Crystal record: BiNiF6 (R-3)

The starting structure is a calculated one from the Alexandria database (agm002148819).

r2SCAN: meta-GGA DFT (VASP), gave the structure
PBEsol: plane-wave DFT (GPAW), relaxed for itself
PBEsol+SOC: plane-wave DFT (VASP), at the r2SCAN geometry
SevenNet-0: machine-learned potential, relaxed for itself

Computing times, on virtual CPUs of a shared Intel Xeon server
Method | k-points | One run
r2SCAN (VASP) | 9×9×9 | not given
r2SCAN (GPAW) | 9×9×9 | 13 min on 8 CPUs
PBEsol (GPAW) | 9×9×9 | 3.9 min on 8 CPUs
PBEsol+SOC (VASP) | 9×9×9 | not given
TASK (VASP) | 9×9×9 | not given
HSE06 (VASP) | 5×5×5 | not given
SevenNet-0 | n/a | under 1 s on 1 CPU
PBEsol+DMFT (w2dynamics) | 8×8×8 | not given
One run is the wall time to compute the 8-atom cell from scratch, at fixed geometry with those k-points, plus any analysis of its bands, orbitals and charges, which differs between methods. DMFT's k-points and times are for primitive cells, which can have fewer atoms, and one run covers its bands and all the iterations of its loop.

r2SCAN tends to overstate a metal's moments. r2SCAN often misses the gap of magnetic compounds like this one. The density of states is a broadened average over interpolated bands, and can be 20% or more from the value at the Fermi level itself. The spins were started parallel, and another order may lie lower.

data_BiNiF6
_symmetry_space_group_name_H-M 'R-3'
_symmetry_Int_Tables_number 148
_cell_length_a 5.208
_cell_length_b 5.208
_cell_length_c 14.424
_cell_angle_alpha 90
_cell_angle_beta 90
_cell_angle_gamma 120
loop_
_atom_site_label
_atom_site_fract_x
_atom_site_fract_y
_atom_site_fract_z
F1 0.0283 0.3738 0.2446
Ni1 0 0 0.5
Bi1 0 0 0

Formation energy (eV/atom): r2SCAN gives −2.230, PBEsol gives −1.951
Spin moment per atom (μB): r2SCAN gives 0.18, PBEsol gives 0.12, PBEsol+SOC gives 0.19
Volume per atom (Å³): r2SCAN gives 14.12, PBEsol gives 14.91, SevenNet-0 gives 16.70
Bulk modulus (GPa): SevenNet-0 gives 10
Density of states at E_F (states/eV per atom): r2SCAN gives 0.31, PBEsol gives 0.34, PBEsol+SOC gives 0.57

It has no band gap in r2SCAN, and the states at the Fermi level are mainly Ni d and F p. Dynamical mean-field theory (PBEsol+DMFT in w2dynamics; U = 8.9 eV and J = 0.93 eV on Ni d; a static U of 12 eV on F p) describes the paramagnet at 600 K. Such results depend on U and J, and some true Mott insulators stay metals. The paramagnet is a metal whose carriers scatter off the localised d electrons of Ni, so no mass enhancement is given. It has unscreened d moments of up to 1.6 μB.

At 0 K, SevenNet-0 finds no imaginary vibration in a supercell of 64 atoms.